Relaxed structures: TaNb

In TaNb, one Nb atom in 16 was replaced by Ti or Hf. All runs used one cell of 32 atoms, in which the atoms and the lattice relaxed.

TaNb (Fd-3m), relaxed in SOGGA (VASP):
{"group": "Fd-3m", "origin": 2, "cell": {"a": 6.543}, "sites": [["Nb", "8a", 0.125, 0.125, 0.125], ["Ta", "8b", 0.125, 0.125, 0.625]]}

TaNb (Fd-3m), relaxed in r2SCAN+SOC (our DFT code):
{"group": "Fd-3m", "origin": 2, "cell": {"a": 6.61}, "sites": [["Nb", "8a", 0.125, 0.125, 0.125], ["Ta", "8b", 0.125, 0.125, 0.625]]}

TaNb (Fd-3m), relaxed in HSE06 (our DFT code):
{"group": "Fd-3m", "origin": 2, "cell": {"a": 6.601}, "sites": [["Nb", "8a", 0.125, 0.125, 0.125], ["Ta", "8b", 0.125, 0.125, 0.625]]}

TaNb (Fd-3m), relaxed in HSE12s (our DFT code):
{"group": "Fd-3m", "origin": 2, "cell": {"a": 6.602}, "sites": [["Nb", "8a", 0.125, 0.125, 0.125], ["Ta", "8b", 0.125, 0.125, 0.625]]}

Ti substituting for Nb in TaNb (Fd-3m), 1 in 16, relaxed in r2SCAN (our DFT code):
{"group": "F-43m", "cell": {"a": 13.212}, "sites": [["Nb", "4b", 0, 0, 0.5], ["Nb", "16e", 0.1248, 0.1248, 0.3752], ["Nb", "16e", 0.1254, 0.1254, 0.8746], ["Nb", "24g", 0.0002, 0.25, 0.75], ["Ta", "4c", 0.25, 0.25, 0.25], ["Ta", "4d", 0.25, 0.25, 0.75], ["Ta", "16e", 0.1248, 0.1248, 0.6248], ["Ta", "16e", 0.1254, 0.1254, 0.1254], ["Ta", "24f", 0, 0, 0.2476], ["Ti", "4a", 0, 0, 0]]}

Ti substituting for Nb in TaNb (Fd-3m), 1 in 16, relaxed in PBEsol (our DFT code):
{"group": "F-43m", "cell": {"a": 13.103}, "sites": [["Nb", "4b", 0, 0, 0.5], ["Nb", "16e", 0.1249, 0.1249, 0.3751], ["Nb", "16e", 0.1252, 0.1252, 0.8748], ["Nb", "24g", 0.0002, 0.25, 0.75], ["Ta", "4c", 0.25, 0.25, 0.25], ["Ta", "4d", 0.25, 0.25, 0.75], ["Ta", "16e", 0.1248, 0.1248, 0.6248], ["Ta", "16e", 0.1252, 0.1252, 0.1252], ["Ta", "24f", 0, 0, 0.2476], ["Ti", "4a", 0, 0, 0]]}

Ti substituting for Nb in TaNb (Fd-3m), 1 in 16, relaxed in SOGGA (VASP):
{"group": "F-43m", "cell": {"a": 13.075}, "sites": [["Nb", "4b", 0, 0, 0.5], ["Nb", "16e", 0.1249, 0.1249, 0.3751], ["Nb", "16e", 0.1252, 0.1252, 0.8748], ["Nb", "24g", 0.0001, 0.25, 0.75], ["Ta", "4c", 0.25, 0.25, 0.25], ["Ta", "4d", 0.25, 0.25, 0.75], ["Ta", "16e", 0.1248, 0.1248, 0.6248], ["Ta", "16e", 0.1252, 0.1252, 0.1252], ["Ta", "24f", 0, 0, 0.2478], ["Ti", "4a", 0, 0, 0]]}

Ti substituting for Nb in TaNb (Fd-3m), 1 in 16, relaxed in r2SCAN+SOC (our DFT code):
{"group": "F-43m", "cell": {"a": 13.209}, "sites": [["Nb", "4b", 0, 0, 0.5], ["Nb", "16e", 0.1248, 0.1248, 0.3752], ["Nb", "16e", 0.1254, 0.1254, 0.8746], ["Nb", "24g", 0.0003, 0.25, 0.75], ["Ta", "4c", 0.25, 0.25, 0.25], ["Ta", "4d", 0.25, 0.25, 0.75], ["Ta", "16e", 0.1247, 0.1247, 0.6247], ["Ta", "16e", 0.1255, 0.1255, 0.1255], ["Ta", "24f", 0, 0, 0.2476], ["Ti", "4a", 0, 0, 0]]}

Ti substituting for Nb in TaNb (Fd-3m), 1 in 16, relaxed in HSE06 (our DFT code):
{"group": "F-43m", "cell": {"a": 13.193}, "sites": [["Nb", "4b", 0, 0, 0.5], ["Nb", "16e", 0.1245, 0.1245, 0.3755], ["Nb", "16e", 0.1257, 0.1257, 0.8743], ["Nb", "24g", 0.0004, 0.25, 0.75], ["Ta", "4c", 0.25, 0.25, 0.25], ["Ta", "4d", 0.25, 0.25, 0.75], ["Ta", "16e", 0.1244, 0.1244, 0.6244], ["Ta", "16e", 0.1257, 0.1257, 0.1257], ["Ta", "24f", 0, 0, 0.2468], ["Ti", "4a", 0, 0, 0]]}

Ti substituting for Nb in TaNb (Fd-3m), 1 in 16, relaxed in HSE12s (our DFT code):
{"group": "F-43m", "cell": {"a": 13.195}, "sites": [["Nb", "4b", 0, 0, 0.5], ["Nb", "16e", 0.1245, 0.1245, 0.3755], ["Nb", "16e", 0.1257, 0.1257, 0.8743], ["Nb", "24g", 0.0004, 0.25, 0.75], ["Ta", "4c", 0.25, 0.25, 0.25], ["Ta", "4d", 0.25, 0.25, 0.75], ["Ta", "16e", 0.1245, 0.1245, 0.6245], ["Ta", "16e", 0.1257, 0.1257, 0.1257], ["Ta", "24f", 0, 0, 0.2469], ["Ti", "4a", 0, 0, 0]]}

Hf substituting for Nb in TaNb (Fd-3m), 1 in 16, relaxed in r2SCAN (our DFT code):
{"group": "F-43m", "cell": {"a": 13.247}, "sites": [["Hf", "4a", 0, 0, 0], ["Nb", "4b", 0, 0, 0.5], ["Nb", "16e", 0.1242, 0.1242, 0.3758], ["Nb", "16e", 0.1274, 0.1274, 0.8726], ["Nb", "24g", 0.0001, 0.25, 0.75], ["Ta", "4c", 0.25, 0.25, 0.25], ["Ta", "4d", 0.25, 0.25, 0.75], ["Ta", "16e", 0.1242, 0.1242, 0.6242], ["Ta", "16e", 0.1273, 0.1273, 0.1273], ["Ta", "24f", 0, 0, 0.2482]]}

Hf substituting for Nb in TaNb (Fd-3m), 1 in 16, relaxed in PBEsol (our DFT code):
{"group": "F-43m", "cell": {"a": 13.138}, "sites": [["Hf", "4a", 0, 0, 0], ["Nb", "4b", 0, 0, 0.5], ["Nb", "16e", 0.1242, 0.1242, 0.3758], ["Nb", "16e", 0.1272, 0.1272, 0.8728], ["Nb", "24g", 0, 0.25, 0.75], ["Ta", "4c", 0.25, 0.25, 0.25], ["Ta", "4d", 0.25, 0.25, 0.75], ["Ta", "16e", 0.1243, 0.1243, 0.6243], ["Ta", "16e", 0.1272, 0.1272, 0.1272], ["Ta", "24f", 0, 0, 0.2483]]}

Hf substituting for Nb in TaNb (Fd-3m), 1 in 16, relaxed in SOGGA (VASP):
{"group": "F-43m", "cell": {"a": 13.109}, "sites": [["Hf", "4a", 0, 0, 0], ["Nb", "4b", 0, 0, 0.5], ["Nb", "16e", 0.1243, 0.1243, 0.3757], ["Nb", "16e", 0.1272, 0.1272, 0.8728], ["Nb", "24g", 0.0001, 0.25, 0.75], ["Ta", "4c", 0.25, 0.25, 0.25], ["Ta", "4d", 0.25, 0.25, 0.75], ["Ta", "16e", 0.1243, 0.1243, 0.6243], ["Ta", "16e", 0.1271, 0.1271, 0.1271], ["Ta", "24f", 0, 0, 0.2485]]}

Hf substituting for Nb in TaNb (Fd-3m), 1 in 16, relaxed in r2SCAN+SOC (our DFT code):
{"group": "F-43m", "cell": {"a": 13.243}, "sites": [["Hf", "4a", 0, 0, 0], ["Nb", "4b", 0, 0, 0.5], ["Nb", "16e", 0.1241, 0.1241, 0.3759], ["Nb", "16e", 0.1274, 0.1274, 0.8726], ["Nb", "24g", 0.0002, 0.25, 0.75], ["Ta", "4c", 0.25, 0.25, 0.25], ["Ta", "4d", 0.25, 0.25, 0.75], ["Ta", "16e", 0.1241, 0.1241, 0.6241], ["Ta", "16e", 0.1274, 0.1274, 0.1274], ["Ta", "24f", 0, 0, 0.248]]}

Hf substituting for Nb in TaNb (Fd-3m), 1 in 16, relaxed in HSE06 (our DFT code):
{"group": "F-43m", "cell": {"a": 13.231}, "sites": [["Hf", "4a", 0, 0, 0], ["Nb", "4b", 0, 0, 0.5], ["Nb", "16e", 0.1237, 0.1237, 0.3763], ["Nb", "16e", 0.1279, 0.1279, 0.8721], ["Nb", "24g", 0.0001, 0.25, 0.75], ["Ta", "4c", 0.25, 0.25, 0.25], ["Ta", "4d", 0.25, 0.25, 0.75], ["Ta", "16e", 0.1238, 0.1238, 0.6238], ["Ta", "16e", 0.1278, 0.1278, 0.1278], ["Ta", "24f", 0, 0, 0.248]]}

Hf substituting for Nb in TaNb (Fd-3m), 1 in 16, relaxed in HSE12s (our DFT code):
{"group": "F-43m", "cell": {"a": 13.234}, "sites": [["Hf", "4a", 0, 0, 0], ["Nb", "4b", 0, 0, 0.5], ["Nb", "16e", 0.1238, 0.1238, 0.3762], ["Nb", "16e", 0.1279, 0.1279, 0.8721], ["Nb", "24g", 0.0001, 0.25, 0.75], ["Ta", "4c", 0.25, 0.25, 0.25], ["Ta", "4d", 0.25, 0.25, 0.75], ["Ta", "16e", 0.1239, 0.1239, 0.6239], ["Ta", "16e", 0.1278, 0.1278, 0.1278], ["Ta", "24f", 0, 0, 0.2481]]}
